Relaxed structures: Fe5CoB6

Biaxial strain was applied to Fe5CoB6 in the (100) plane. Positive strain is tensile. Indices refer to the conventional cell of the ordered crystal (Amm2). The atoms and the rest of the lattice relaxed, so that the only stress is the imposed one.

Fe5CoB6 (Amm2), +1.2% biaxial strain in the (100) plane, spin-polarized, relaxed in PBE (VASP):
{"group": "Amm2", "cell": {"a": 8.8, "b": 2.921, "c": 7.523}, "sites": [["B", "2a", 0, 0, 0.4313], ["B", "2b", 0.5, 0, 0.5716], ["B", "4c", 0.1682, 0, 0.5691], ["B", "4c", 0.3345, 0, 0.4286], ["Co", "2b", 0.5, 0, 0.862], ["Fe", "2a", 0, 0, 0.1421], ["Fe", "4c", 0.1629, 0, 0.857], ["Fe", "4c", 0.332, 0, 0.1418]]}

Fe5CoB6 (Amm2), +2.4% biaxial strain in the (100) plane, spin-polarized, relaxed in PBE (VASP):
{"group": "Amm2", "cell": {"a": 8.709, "b": 2.955, "c": 7.612}, "sites": [["B", "2a", 0, 0, 0.4314], ["B", "2b", 0.5, 0, 0.5718], ["B", "4c", 0.1681, 0, 0.5685], ["B", "4c", 0.3349, 0, 0.4292], ["Co", "2b", 0.5, 0, 0.862], ["Fe", "2a", 0, 0, 0.1423], ["Fe", "4c", 0.1642, 0, 0.8565], ["Fe", "4c", 0.3322, 0, 0.1421]]}

Fe5CoB6 (Amm2), +3.6% biaxial strain in the (100) plane, spin-polarized, relaxed in PBE (VASP):
{"group": "Amm2", "cell": {"a": 8.627, "b": 2.99, "c": 7.701}, "sites": [["B", "2a", 0, 0, 0.4316], ["B", "2b", 0.5, 0, 0.5721], ["B", "4c", 0.168, 0, 0.5679], ["B", "4c", 0.3353, 0, 0.4296], ["Co", "2b", 0.5, 0, 0.8618], ["Fe", "2a", 0, 0, 0.1427], ["Fe", "4c", 0.1656, 0, 0.856], ["Fe", "4c", 0.3323, 0, 0.1423]]}

Fe5CoB6 (Amm2), +3.6% biaxial strain in the (100) plane, other dimensions held, spin-polarized, relaxed in PBE (VASP):
{"group": "Amm2", "cell": {"a": 8.905, "b": 2.99, "c": 7.701}, "sites": [["B", "2a", 0, 0, 0.4333], ["B", "2b", 0.5, 0, 0.57], ["B", "4c", 0.168, 0, 0.5666], ["B", "4c", 0.3349, 0, 0.4309], ["Co", "2b", 0.5, 0, 0.8629], ["Fe", "2a", 0, 0, 0.1431], ["Fe", "4c", 0.1643, 0, 0.8558], ["Fe", "4c", 0.3318, 0, 0.1421]]}
